Relaxed structures: TiSi2C3

Biaxial strain was applied to TiSi2C3 in the (001) plane. Positive strain is tensile. Indices refer to the conventional cell of the ordered crystal (I-4m2). The atoms and the rest of the lattice relaxed, so that the only stress is the imposed one.

TiSi2C3 (I-4m2), relaxed in PBEsol (Quantum ESPRESSO):
{"group": "I-4m2", "cell": {"a": 3.143, "c": 13.58}, "sites": [["C", "2a", 0, 0, 0], ["C", "4e", 0, 0, 0.3425], ["Si", "4f", 0, 0.5, 0.5802], ["Ti", "2c", 0, 0.5, 0.25]]}

TiSi2C3 (I-4m2), -1% biaxial strain in the (001) plane, relaxed in PBEsol (Quantum ESPRESSO):
{"group": "I-4m2", "cell": {"a": 3.112, "c": 13.694}, "sites": [["C", "2a", 0, 0, 0], ["C", "4e", 0, 0, 0.3426], ["Si", "4f", 0, 0.5, 0.58], ["Ti", "2c", 0, 0.5, 0.25]]}

TiSi2C3 (I-4m2), -0.5% biaxial strain in the (001) plane, relaxed in PBEsol (Quantum ESPRESSO):
{"group": "I-4m2", "cell": {"a": 3.128, "c": 13.638}, "sites": [["C", "2a", 0, 0, 0], ["C", "4e", 0, 0, 0.3426], ["Si", "4f", 0, 0.5, 0.5801], ["Ti", "2c", 0, 0.5, 0.25]]}

TiSi2C3 (I-4m2), +0.5% biaxial strain in the (001) plane, relaxed in PBEsol (Quantum ESPRESSO):
{"group": "I-4m2", "cell": {"a": 3.159, "c": 13.522}, "sites": [["C", "2a", 0, 0, 0], ["C", "4e", 0, 0, 0.3425], ["Si", "4f", 0, 0.5, 0.5803], ["Ti", "2c", 0, 0.5, 0.25]]}

TiSi2C3 (I-4m2), +1% biaxial strain in the (001) plane, relaxed in PBEsol (Quantum ESPRESSO):
{"group": "I-4m2", "cell": {"a": 3.175, "c": 13.462}, "sites": [["C", "2a", 0, 0, 0], ["C", "4e", 0, 0, 0.3424], ["Si", "4f", 0, 0.5, 0.5803], ["Ti", "2c", 0, 0.5, 0.25]]}

TiSi2C3 (I-4m2), +1% biaxial strain in the (001) plane, other dimensions held, relaxed in PBEsol (Quantum ESPRESSO):
{"group": "I-4m2", "cell": {"a": 3.175, "c": 13.58}, "sites": [["C", "2a", 0, 0, 0], ["C", "4e", 0, 0, 0.3424], ["Si", "4f", 0, 0.5, 0.5803], ["Ti", "2c", 0, 0.5, 0.25]]}
